Trigonal InAl4BAs6 from first principles

The starting structure is that of AlAs (F-43m), with 1/6 of the Al replaced by B and 1/6 of the Al replaced by In in one ordered arrangement.

Our DFT code relaxed the cell in r2SCAN, with our DFT code's soft PAW datasets, plane waves to 500 eV, Gaussian smearing of 0.02 eV. That geometry also served for the hybrid HSE06 (VASP). A copy was also relaxed with PBEsol (our DFT code).

Computing times, on virtual CPUs of a shared AMD EPYC server
Method | k-points | One run
r2SCAN (our DFT code) | 7×7×1 | 40 s on 1 CPU
r2SCAN (VASP) | 7×7×1 | not given
PBEsol (our DFT code) | 7×7×1 | 23 s on 1 CPU
MS2 (GPAW) | 7×7×1 | not given
HLE17 (VASP) | 7×7×1 | not given
HSEsol+SOC (our DFT code) | 4×4×1 | 3.8 min on 4 CPUs
HSE06 (VASP) | 4×4×1 | not given
One run is the wall time to compute the 12-atom cell from scratch, at fixed geometry with those k-points, plus any analysis of its bands, orbitals and charges, which differs between methods.

Band gap (eV): r2SCAN gives 0.00, HSE06 gives 0.23, PBEsol gives 0.00
Formation energy (eV/atom): r2SCAN gives −0.356, PBEsol gives −0.186
Volume per atom (Å³): r2SCAN gives 22.32, PBEsol gives 22.17
Bulk modulus (GPa): PBEsol gives 73

It has no band gap in r2SCAN.

At 0 K, r2SCAN finds no imaginary vibration at the zone centre.

data_InAl4BAs6
_symmetry_space_group_name_H-M 'P3m1'
_symmetry_Int_Tables_number 156
_cell_length_a 3.975
_cell_length_b 3.975
_cell_length_c 19.574
_cell_angle_alpha 90
_cell_angle_beta 90
_cell_angle_gamma 120
loop_
_atom_site_label
_atom_site_fract_x
_atom_site_fract_y
_atom_site_fract_z
B1 0.6667 0.3333 0.8359
Al1 0 0 0.9939
Al2 0.3333 0.6667 0.1619
Al3 0.6667 0.3333 0.3301
Al4 0 0 0.4985
As1 0.3333 0.6667 0.0367
As2 0.6667 0.3333 0.205
As3 0 0 0.3733
As4 0.3333 0.6667 0.541
As5 0.6667 0.3333 0.7309
As6 0 0 0.868
In1 0.3333 0.6667 0.6748